Relaxed structures: PbSi2Ge3

Films of PbSi2Ge3 with (010) faces were cut to different thicknesses. Each has the bulk's composition, and bare surfaces. Indices refer to the conventional cell of the ordered crystal (Imm2). On the cubic axes of the simpler crystal in which Si and Pb aren't told apart, (010) is of the type {110}. The in-plane lattice was held at the bulk's, and all atoms relaxed.

PbSi2Ge3 (Imm2), relaxed in PBEsol (GPAW):
{"group": "Imm2", "cell": {"a": 4.069, "b": 12.247, "c": 5.824}, "sites": [["Ge", "2b", 0, 0.5, 0.2072], ["Ge", "4d", 0, 0.1814, 0.27], ["Pb", "2a", 0, 0, 0.0029], ["Si", "4d", 0, 0.3305, 0.9999]]}

The (010) surface of PbSi2Ge3 (Imm2), 6.1 Å film, relaxed in PBEsol (GPAW):
6
Lattice="4.0689 0 0 0 5.8242 0 0 0 17.4432" pbc="T T F"
Ge 2.034 1.38 6.158
Si 0 0.313 7.112
Pb 2.034 2.409 8.722
Ge 0 4.399 8.722
Si 0 0.313 10.331
Ge 2.034 1.38 11.285

The (010) surface of PbSi2Ge3 (Imm2), 12.2 Å film, relaxed in PBEsol (GPAW):
12
Lattice="4.0689 0 0 0 5.8242 0 0 0 23.5671" pbc="T T F"
Ge 2.034 1.405 6.022
Si 0 0.497 7.104
Pb 2.034 2.663 8.537
Ge 0 4.563 8.725
Ge 2.034 1.21 10.864
Si 0 5.678 10.855
Si 2.034 2.766 12.712
Ge 0 4.123 12.703
Ge 2.034 1.65 14.842
Pb 0 5.576 15.03
Si 2.034 3.409 16.463
Ge 0 4.318 17.545

The (010) surface of PbSi2Ge3 (Imm2), 18.4 Å film, relaxed in PBEsol (GPAW):
18
Lattice="4.0689 0 0 0 5.8242 0 0 0 29.691" pbc="T T F"
Ge 2.034 1.496 6.044
Si 0 0.558 7.098
Pb 2.034 2.717 8.575
Ge 0 4.606 8.691
Si 0 5.715 10.817
Ge 2.034 1.248 10.901
Ge 0 4.144 12.637
Si 2.034 2.805 12.756
Ge 2.034 1.605 14.846
Pb 0 5.69 14.846
Si 2.034 2.805 16.935
Ge 0 4.144 17.054
Ge 2.034 1.248 18.79
Si 0 5.715 18.874
Ge 0 4.606 21
Pb 2.034 2.717 21.116
Si 0 0.558 22.593
Ge 2.034 1.496 23.647
